ZrNi7Si8 (Cmmm)

This crystal was modelled from ZrTi7Si8 (Amm2; itself made from TiSi by substitution) by replacing Ti by Ni.

Method
The geometry is from PBEsol (VASP, 450 eV cutoff) under symmetry constraints. Values from the machine-learned potential PET-OMat-S follow a separate relaxation.

Computing times, on virtual CPUs of a shared server
Method | k-points | One run
PBEsol (VASP) | 9×5×5 | 4.6 min on 2 CPUs
PET-OMat-S | n/a | under 1 s on 1 CPU
One run is the wall time to compute the 16-atom cell from scratch, at fixed geometry with those k-points, plus any analysis of its bands, orbitals and charges, which differs between methods.

A machine-learned potential finds that this structure, once disturbed, distorts and gains at least 63 meV per atom. The density of states is a broadened average over interpolated bands, and can be 20% or more from the value at the Fermi level itself. The properties listed below are for a state with no moment on Ni.

Structure
The crystal is orthorhombic (Cmmm). Its primitive cell in POSCAR format:
ZrNi7Si8
1.0
0 0 3.8197
-7.6584 0.1221 0
3.916 -6.5826 0
Si Ni Zr
8 7 1
Direct
0 0.8635 0.1295
0 0.1295 0.8635
0.5 0.3587 0.0906
0.5 0.0906 0.3587
0 0.3197 0.5858
0 0.5858 0.3197
0.5 0.862 0.5873
0.5 0.5873 0.862
0 0.2246 0.2246
0.5 0.0149 0.0149
0.5 0.2246 0.7246
0 0.4895 0.9598
0.5 0.4344 0.4344
0.5 0.7246 0.2246
0 0.9598 0.4895
0 0.7246 0.7246

Properties
Property | Method and value
Formation energy (eV/atom) | PBEsol gives −0.406, PET-OMat-S gives −0.324
Volume per atom (Å³) | PBEsol gives 11.92, PET-OMat-S gives 12.17
Density of states within 0.4 eV of E_F (states/eV per atom) | PBEsol gives 0.44

It has no band gap in PBEsol.

Stability
At 0 K, PET-OMat-S finds it unstable, with imaginary vibration at the zone centre (down to 106i cm⁻¹).